Triclinic CoSnAs6O18 from first principles

The starting structure is that of SnP3O9 (P312), with the Sn on one of its sites replaced by Co, and P replaced by As.

Method
VASP relaxed the atoms and the lattice in PBE+U, with PBE PAW potentials (O, Co, As, Sn_d), a 520 eV cutoff, Gaussian smearing of 0.05 eV, U = 3.32 eV on Co d and 4×4×2 k-points along the computed cell's own vectors. r2SCAN was run once at that geometry, with no U, from the same starting spins. The spins are collinear and spin–orbit coupling is left out, so no moment has an orbital part. An atom's moment is the part within a sphere round it, so the atoms' moments needn't add up to the cell's. In a test, such moments on V to Ni lay typically 0.2 to 0.4 μB from measured ordered moments.

Computing times, on virtual CPUs of a shared Intel Xeon server
Method | k-points | Work | Runs | Total CPU time
PBE+U (VASP) | 4×4×2 | 1 cell of 26 atoms, relaxed | 34 | 27 h
r2SCAN (VASP) | 4×4×2 | 1 cell of 26 atoms, fixed geometry | 1 | 1.8 h
A total includes any relaxation, mostly from another method's geometry, and further runs for band edges, spin states, other properties or references, whose cells and meshes can differ.

The PBE+U formation energy is against the pure elements, each relaxed by the same method but with no U on Co. It includes the fitted corrections of Wang et al. (2021) that the Materials Project uses: −0.687 eV for each O and −1.638 eV for each Co. In a test on known compounds, such values lay typically 0.05 eV per atom from measured enthalpies, and over 0.18 in one case of ten. It doesn't show whether the crystal is stable against other compounds.

Results
Net spin moment of the 26-atom cell: PBE+U gives 3.00 μB, r2SCAN gives 3.00 μB
Formation energy: PBE+U gives −1.613 eV/atom
Volume: PBE+U gives 16.84 Å³ per atom

In PBE+U the state given has parallel spins, and a gap at the computed k-points. Its spins started with sizes of 4 μB on Co. The crystal was relaxed from a start with parallel spins. No other order was tried, so the true one is left open. While the symmetry was kept, the lowest of these states had partly filled d levels and no gap. So it was relaxed again with no symmetry, which lets the d orbitals fill otherwise. That lowered it by 41 meV per atom, and gave the structure and values here. The orders weren't compared again. Any distortions of under 0.02 Å were then averaged out. The crystal started in the space group P312 and ended in P1. That change may belong to this one state at 0 K, and need not be seen in a sample.

Structure
The crystal is triclinic (P1). Its 26-atom cell in extended XYZ format, in Å:
26
Lattice="6.9416 -0.0124 -0.1842 -3.4815 6.2233 0.0744 -0.266 -0.0296 10.155" pbc="T T T"
O 4.51 3.224 2.265
O 4.892 2.449 7.717
O 2.914 0.456 7.571
O 3.758 0.468 2.393
O 4.89 0.376 5.593
O 1.95 5.992 8.39
O 1.777 2.459 2.223
O 2.573 4.733 3.693
O 2.431 4.595 0.797
O 2.16 3.211 7.746
O -0.622 1.429 3.547
O 5.653 1.377 0.579
O 1.021 1.384 9.418
O 0.349 1.371 6.644
O -2.647 4.679 9.211
O 4.001 4.612 6.122
O -2.253 6.007 1.732
O 1.782 0.418 4.373
Co -0.129 0.007 5.074
As 4.635 0.766 7.19
As 5.143 1.568 2.202
As 2.846 3.89 2.299
As 3.819 3.873 7.591
As 1.534 1.554 7.793
As 2.04 0.787 2.771
Sn 3.197 6.136 10.038

Spin moments in μB, in the same order of atoms:
PBE+U: 0.00 0.01 0.00 0.00 0.02 0.00 0.01 0.02 0.00 0.00 0.02 0.00 0.00 0.02 0.00 0.02 0.00 0.03 2.75 0.00 0.01 0.01 0.01 0.01 0.00 0.00
r2SCAN: 0.00 0.01 0.00 0.00 0.04 0.00 0.01 0.02 0.00 0.00 0.02 0.00 0.00 0.02 0.00 0.02 0.00 0.04 2.72 0.00 0.01 0.01 0.01 0.01 0.00 0.00